Relaxed structures: MoV2S6

In MoV2S6, every Mo atom was replaced by Nb, Ta or W. Each began in the structure of MoV2S6, and the atoms and the lattice relaxed within its symmetry.

MoV2S6 (R-3), relaxed in vdW-DF (SIESTA):
{"group": "R-3", "cell": {"a": 5.691, "c": 18.631}, "sites": [["Mo", "3a", 0, 0, 0], ["S", "18f", 0.0001, 0.3406, 0.9194], ["V", "6c", 0, 0, 0.3334]]}

NbV2S6 (R-3), spin-polarized, relaxed in r2SCAN+rVV10 (our DFT code) (doubtful):
{"group": "R-3", "cell": {"a": 5.776, "c": 17.299}, "sites": [["Nb", "3a", 0, 0, 0], ["S", "18f", 0.0002, 0.6588, 0.9167], ["V", "6c", 0, 0, 0.3334]]}

TaV2S6 (R-3), spin-polarized, relaxed in r2SCAN+rVV10 (our DFT code) (doubtful):
{"group": "R-3", "cell": {"a": 5.794, "c": 17.337}, "sites": [["S", "18f", 0.0001, 0.3386, 0.9173], ["Ta", "3a", 0, 0, 0], ["V", "6c", 0, 0, 0.3333]]}

WV2S6 (R-3), relaxed in r2SCAN+rVV10 (our DFT code):
{"group": "R-3", "cell": {"a": 5.549, "c": 17.693}, "sites": [["S", "18f", 0.0003, 0.6602, 0.9166], ["V", "6c", 0, 0, 0.3335], ["W", "3a", 0, 0, 0]]}

WV2S6 (R-3), relaxed in vdW-DF (SIESTA):
{"group": "R-3", "cell": {"a": 5.71, "c": 18.575}, "sites": [["S", "18f", 0.0001, 0.662, 0.9196], ["V", "6c", 0, 0, 0.3334], ["W", "3a", 0, 0, 0]]}
